Relaxed structures: Ta2V3Mn

In Ta2V3Mn, every V atom was replaced by Ti, Nb or W. Each began in the structure of Ta2V3Mn, and the atoms and the lattice relaxed within its symmetry.

Ta2V3Mn (R-3m), relaxed in SG4 (VASP):
{"group": "R-3m", "cell": {"a": 4.981, "c": 11.909}, "sites": [["Mn", "3a", 0, 0, 0], ["Ta", "6c", 0, 0, 0.3744], ["V", "9d", 0, 0.5, 0.5]]}

Ta2Nb3Mn (R-3m), relaxed in SG4 (VASP):
{"group": "R-3m", "cell": {"a": 5.379, "c": 12.116}, "sites": [["Mn", "3a", 0, 0, 0], ["Nb", "9d", 0, 0.5, 0.5], ["Ta", "6c", 0, 0, 0.3752]]}

Ta2W3Mn (R-3m), spin-polarized, relaxed in PBEsol (our DFT code):
{"group": "R-3m", "cell": {"a": 5.182, "c": 12.362}, "sites": [["Mn", "3a", 0, 0, 0], ["Ta", "6c", 0, 0, 0.3744], ["W", "9d", 0, 0.5, 0.5]]}

Ta2W3Mn (R-3m), spin-polarized, relaxed in r2SCAN+rVV10 (our DFT code):
{"group": "R-3m", "cell": {"a": 5.175, "c": 12.683}, "sites": [["Mn", "3a", 0, 0, 0], ["Ta", "6c", 0, 0, 0.3751], ["W", "9d", 0, 0.5, 0.5]]}

Ta2W3Mn (R-3m), spin-polarized, relaxed in HSE06 (our DFT code) (doubtful):
{"group": "R-3m", "cell": {"a": 5.169, "c": 12.98}, "sites": [["Mn", "3a", 0, 0, 0], ["Ta", "6c", 0, 0, 0.3763], ["W", "9d", 0, 0.5, 0.5]]}

Ta2W3Mn (R-3m), held on the lattice of Ta2V3Mn, relaxed in r2SCAN (our DFT code):
{"group": "R-3m", "cell": {"a": 5.017, "c": 11.906}, "sites": [["Mn", "3a", 0, 0, 0], ["Ta", "6c", 0, 0, 0.3746], ["W", "9d", 0, 0.5, 0.5]]}

Ta2W3Mn (R-3m), held on the lattice of Ta2V3Mn, relaxed in PBEsol (our DFT code):
{"group": "R-3m", "cell": {"a": 4.971, "c": 11.898}, "sites": [["Mn", "3a", 0, 0, 0], ["Ta", "6c", 0, 0, 0.3741], ["W", "9d", 0, 0.5, 0.5]]}

Ta2W3Mn (R-3m), held on the lattice of Ta2V3Mn, relaxed in r2SCAN+rVV10 (our DFT code):
{"group": "R-3m", "cell": {"a": 5.003, "c": 11.882}, "sites": [["Mn", "3a", 0, 0, 0], ["Ta", "6c", 0, 0, 0.3745], ["W", "9d", 0, 0.5, 0.5]]}

Ta2W3Mn (R-3m), held on the lattice of Ta2V3Mn, relaxed in HSE06 (our DFT code):
{"group": "R-3m", "cell": {"a": 5.039, "c": 11.698}, "sites": [["Mn", "3a", 0, 0, 0], ["Ta", "6c", 0, 0, 0.3753], ["W", "9d", 0, 0.5, 0.5]]}
